Relaxed structures: TiGeN2O

Shear strain was applied to TiGeN2O between [001] and [010]. The strain is the decrease of the right angle between them, in hundredths of a radian. Indices refer to the conventional cell of the ordered crystal (Cm). Only the atoms relaxed in the strained cells.

TiGeN2O (Cm), relaxed in r2SCAN (VASP):
{"group": "Cm", "cell": {"a": 5.441, "b": 9.919, "c": 5.325, "beta": 98.82}, "sites": [["Ge", "4b", 0.1815, 0.1685, 0.1233], ["N", "4b", 0.1207, 0.206, 0.7888], ["N", "4b", 0.4716, 0.2357, 0.3047], ["O", "2a", 0.13, 0, 0.2051], ["O", "2a", 0.2316, 0.5, 0.6288], ["Ti", "4b", 0.2954, 0.3221, 0.5883]]}

TiGeN2O (Cm), relaxed in PBEsol (VASP):
{"group": "Cm", "cell": {"a": 5.417, "b": 9.912, "c": 5.323, "beta": 99.1}, "sites": [["Ge", "4b", 0.1817, 0.1683, 0.1226], ["N", "4b", 0.1204, 0.2077, 0.788], ["N", "4b", 0.4747, 0.2345, 0.3057], ["O", "2a", 0.1243, 0, 0.2048], ["O", "2a", 0.2338, 0.5, 0.6321], ["Ti", "4b", 0.2942, 0.3224, 0.5872]]}

TiGeN2O (Cm), +1.5% shear strain between [001] and [010], relaxed in r2SCAN (VASP):
10
Lattice="0.4539 4.9634 2.6885 0.3796 -4.9571 2.6885 5.3245 0.04 0.0011" pbc="T T T"
Ti 3.282 -1.737 1.1
Ti 3.323 1.793 1.101
O 3.571 0.025 1.442
N 4.498 -2.881 2.041
N 4.535 2.952 2.04
N 2.042 -2.324 2.841
N 2.083 2.353 2.843
Ge 1.317 -1.66 4.403
Ge 1.36 1.682 4.401
O 1.817 0.006 4.678

TiGeN2O (Cm), +1.5% shear strain between [001] and [010], relaxed in PBEsol (VASP):
10
Lattice="0.4595 4.9585 2.6755 0.3852 -4.9522 2.6753 5.3233 0.0399 0.0124" pbc="T T T"
Ti 3.279 -1.732 1.108
Ti 3.32 1.788 1.109
O 3.59 0.025 1.432
N 4.497 -2.862 2.041
N 4.534 2.933 2.04
N 2.05 -2.309 2.813
N 2.092 2.338 2.816
Ge 1.323 -1.656 4.381
Ge 1.365 1.679 4.38
O 1.83 0.006 4.688

TiGeN2O (Cm), +3% shear strain between [001] and [010], relaxed in r2SCAN (VASP):
10
Lattice="0.491 4.9665 2.6885 0.3424 -4.954 2.6885 5.3245 0.08 0.0011" pbc="T T T"
Ti 3.262 -1.71 1.099
Ti 3.343 1.82 1.101
O 3.571 0.05 1.44
N 4.479 -2.846 2.041
N 4.553 2.987 2.04
N 2.021 -2.308 2.84
N 2.104 2.367 2.845
Ge 1.296 -1.648 4.405
Ge 1.382 1.694 4.401
O 1.817 0.012 4.679

TiGeN2O (Cm), +3% shear strain between [001] and [010], relaxed in PBEsol (VASP):
10
Lattice="0.4967 4.9616 2.6756 0.3481 -4.9491 2.6752 5.3233 0.0799 0.0124" pbc="T T T"
Ti 3.259 -1.705 1.107
Ti 3.34 1.815 1.109
O 3.59 0.05 1.43
N 4.478 -2.826 2.041
N 4.553 2.967 2.04
N 2.029 -2.294 2.812
N 2.113 2.352 2.818
Ge 1.302 -1.645 4.383
Ge 1.386 1.69 4.379
O 1.83 0.012 4.69

TiGeN2O (Cm), +4.5% shear strain between [001] and [010], relaxed in r2SCAN (VASP):
10
Lattice="0.5282 4.9696 2.6886 0.3053 -4.9509 2.6885 5.3245 0.12 0.0011" pbc="T T T"
Ti 3.241 -1.682 1.098
Ti 3.363 1.847 1.101
O 3.572 0.076 1.438
N 4.461 -2.81 2.042
N 4.572 3.021 2.039
N 2 -2.293 2.839
N 2.125 2.381 2.847
Ge 1.276 -1.637 4.406
Ge 1.402 1.705 4.4
O 1.818 0.019 4.68

TiGeN2O (Cm), +4.5% shear strain between [001] and [010], relaxed in PBEsol (VASP):
10
Lattice="0.5338 4.9647 2.6756 0.3109 -4.946 2.6751 5.3233 0.1198 0.0124" pbc="T T T"
Ti 3.238 -1.677 1.105
Ti 3.36 1.843 1.11
O 3.59 0.075 1.428
N 4.46 -2.791 2.041
N 4.572 3.002 2.039
N 2.009 -2.279 2.811
N 2.133 2.366 2.82
Ge 1.281 -1.634 4.384
Ge 1.408 1.702 4.379
O 1.831 0.018 4.691
